Computed properties of BaLaS2Br (P4/nmm)

BaLaS2Br was derived from BaLaSe2F (P4/nmm) by replacing Se by S, then replacing F by Br.

VASP relaxed the cell in r2SCAN, with PBE PAW potentials (S, Br, Ba_sv_GW, La), a 520 eV cutoff, Gaussian smearing of 0.1 eV. A copy was also relaxed with PBEsol (GPAW) and the machine-learned potential PET-MAD-S 1.6.

Computing times, on virtual CPUs of a shared Intel Xeon server
Method | k-points | One run
r2SCAN (VASP) | 7×7×2 | not given
r2SCAN (GPAW) | 7×7×2 | 59 min on 8 CPUs
PBEsol (GPAW) | 7×7×2 | 6.3 min on 4 CPUs
rSCAN (GPAW) | 7×7×2 | 34 min on 8 CPUs
TASK (VASP) | 7×7×2 | not given
HSE06 (VASP) | 4×4×1 | not given
PET-MAD-S 1.6 | n/a | under 1 s on 1 CPU
One run is the wall time to compute the 10-atom cell from scratch, at fixed geometry with those k-points, plus any analysis of its bands, orbitals and charges, which differs between methods.

The formation energy's elemental references include the Br2 molecule and the S8 molecule. The density of states is a broadened average over interpolated bands, and can be 20% or more from the value at the Fermi level itself.

The crystal is tetragonal (P4/nmm). Its primitive cell in extended XYZ format, in Å:
10
Lattice="4.4548 0 0 0 4.4548 0 0 0 15.2071" pbc="T T T"
Br 0 0 0
Br 2.227 2.227 0
S 2.227 0 6.216
S 0 2.227 8.991
S 2.227 0 11.837
S 0 2.227 3.371
Ba 2.227 0 2.322
Ba 0 2.227 12.885
La 2.227 0 9.217
La 0 2.227 5.99

Method | Formation energy (eV/atom) | Volume per atom (Å³) | Bulk modulus (GPa) | Density of states at E_F (states/eV per atom)
r2SCAN | −2.287 | 30.18 | n/a | 0.19
PBEsol | −2.016 | 28.50 | n/a | 0.22
PET-MAD-S 1.6 | −2.328 | 30.25 | 34 | n/a

It has no band gap in r2SCAN, and the states at the Fermi level are mainly Br p.

At 0 K, PET-MAD-S 1.6 finds no imaginary vibration in a supercell of 40 atoms.